Relaxed structures: GeSi3O8

One point defect at a time was put into GeSi3O8: O vacancy (site 1 of 4); Si vacancy (site 2 of 2); F interstitial. The perfect cell has 24 atoms. Its lattice was held, and the atoms relaxed.

A neutral O vacancy (site 1 of 4) in GeSi3O8 (C2), 24-atom cell, relaxed in r2SCAN (VASP):
23
Lattice="7.0499 0 0 0 0.0295 -7.0571 -3.5249 6.9131 3.5309" pbc="T T T"
O 4.691 1.018 -6.3
Si 3.484 1.83 -5.629
O 4.084 3.192 -4.979
O 2.731 0.953 -4.501
O -0.945 4.787 -3.792
Ge 5.005 3.454 -3.526
O 5.684 1.932 -3.002
O 3.337 6.521 -2.594
O 0.952 0.808 -2.526
O 3.867 3.907 -2.298
Si -0.295 1.547 -1.822
Si 3.536 5.298 -1.547
O 0.226 2.995 -1.267
O 2.194 4.997 -0.664
O -2.267 5.687 -0.605
Si 5.764 0.167 -0.12
Ge 1.413 3.529 -0.119
Si -1.506 6.912 0.117
O 2.486 2.205 0.216
O -0.404 6.302 1.117
O 0.529 3.819 1.348
Si 0.146 5.179 2.133
O 1.485 5.778 2.799

A neutral O vacancy (site 1 of 4) in GeSi3O8 (C2), 24-atom cell, relaxed in PBEsol (GPAW):
23
Lattice="7.0717 0 0 0 0.0331 -7.0793 -3.5358 6.9552 3.5387" pbc="T T T"
O 4.638 0.916 -6.245
Si 3.468 1.851 -5.631
O 4.132 3.235 -5.047
O 2.645 1.069 -4.459
O -0.937 4.856 -3.803
Ge 5.042 3.487 -3.559
O 5.708 1.932 -3.043
O 3.381 6.592 -2.608
O 0.915 0.718 -2.434
O 3.869 3.921 -2.323
Si -0.325 1.563 -1.803
Si 3.564 5.337 -1.568
O 0.225 3.043 -1.314
O 2.204 5.056 -0.671
O -2.234 5.707 -0.622
Si 5.762 0.167 -0.102
Ge 1.429 3.558 -0.139
Si -1.526 6.962 0.139
O 2.511 2.209 0.175
O -0.35 6.371 1.094
O 0.514 3.818 1.342
Si 0.165 5.213 2.118
O 1.542 5.78 2.782

A neutral Si vacancy (site 2 of 2) in GeSi3O8 (C2), 24-atom cell, spin-polarized, relaxed in r2SCAN (VASP):
{"group": "C2", "cell": {"a": 15.525, "b": 7.05, "c": 7.057, "beta": 116.82}, "sites": [["Ge", "4c", 0.2473, 0.2086, 0.2402], ["O", "4c", 0.002, 0.4506, 0.3412], ["O", "4c", 0.0489, 0.9157, 0.2089], ["O", "4c", 0.0688, 0.1855, 0.5085], ["O", "4c", 0.0835, 0.6517, 0.9897], ["O", "4c", 0.1411, 0.2902, 0.0271], ["O", "4c", 0.1604, 0.8714, 0.6298], ["O", "4c", 0.1993, 0.526, 0.8337], ["O", "4c", 0.2125, 0.1124, 0.421], ["Si", "2a", 0, 0.7831, 0], ["Si", "4c", 0.1067, 0.4745, 0.871], ["Si", "4c", 0.1197, 0.0163, 0.4295]]}

A neutral Si vacancy (site 2 of 2) in GeSi3O8 (C2), 24-atom cell, spin-polarized, relaxed in PBEsol (GPAW):
{"group": "C2", "cell": {"a": 15.607, "b": 7.072, "c": 7.079, "beta": 116.7}, "sites": [["Ge", "4c", 0.247, 0.2085, 0.2396], ["O", "4c", 0.0016, 0.4519, 0.343], ["O", "4c", 0.0494, 0.9177, 0.2092], ["O", "4c", 0.069, 0.188, 0.5097], ["O", "4c", 0.0846, 0.6533, 0.99], ["O", "4c", 0.1388, 0.2873, 0.027], ["O", "4c", 0.1589, 0.8715, 0.6341], ["O", "4c", 0.2021, 0.5208, 0.8382], ["O", "4c", 0.2155, 0.1123, 0.4287], ["Si", "2a", 0, 0.7836, 0], ["Si", "4c", 0.1068, 0.4736, 0.8699], ["Si", "4c", 0.1204, 0.0176, 0.4319]]}

A neutral F interstitial in GeSi3O8 (C2), 24-atom cell, spin-polarized, relaxed in r2SCAN (VASP):
25
Lattice="7.0499 0 0 0 0.0295 -7.0571 -3.5249 6.9131 3.5309" pbc="T T T"
Si 3.506 1.757 -5.809
O 4.44 3.058 -5.317
O 3.101 0.758 -4.622
O 1.187 5.637 -4.094
F 2.968 3.697 -4.009
O -1.391 5.007 -3.858
Si 2.1 0.253 -3.453
Ge 4.716 3.589 -3.45
O 5.675 2.147 -3.158
O 1.21 1.512 -3
O 3.052 6.353 -2.415
Si -0.134 1.827 -2.165
O 4.105 3.919 -1.826
O 6.588 0.516 -1.266
O 0.175 3.155 -1.291
Si 3.49 5.301 -1.263
O -2.404 5.99 -0.392
O 2.199 4.974 -0.325
Ge 1.219 3.582 0.021
O 4.628 1.087 0.315
O 2.206 2.205 0.44
O 0.103 3.952 1.294
O -0.522 6.588 1.28
Si -0.176 5.284 2.171
Si 2.126 6.821 3.427

A neutral F interstitial in GeSi3O8 (C2), 24-atom cell, spin-polarized, relaxed in PBEsol (GPAW):
25
Lattice="7.0717 0 0 0 0.0331 -7.0793 -3.5358 6.9552 3.5387" pbc="T T T"
Si 3.521 1.787 -5.819
O 4.454 3.088 -5.334
O 3.139 0.732 -4.649
O 1.198 5.662 -4.076
F 2.946 3.73 -4.016
O -1.409 5.062 -3.853
Si 2.116 0.247 -3.467
Ge 4.719 3.605 -3.496
O 5.673 2.139 -3.176
O 1.215 1.531 -3.046
O 3.081 6.438 -2.401
Si -0.134 1.839 -2.18
O 4.084 3.919 -1.847
O 6.64 0.501 -1.279
O 0.163 3.196 -1.315
Si 3.502 5.33 -1.27
O -2.381 5.979 -0.375
O 2.199 5.031 -0.308
Ge 1.224 3.606 0.02
O 4.641 1.123 0.274
O 2.191 2.191 0.435
O 0.087 3.965 1.31
O -0.499 6.658 1.302
Si -0.18 5.321 2.186
Si 2.143 6.873 3.439
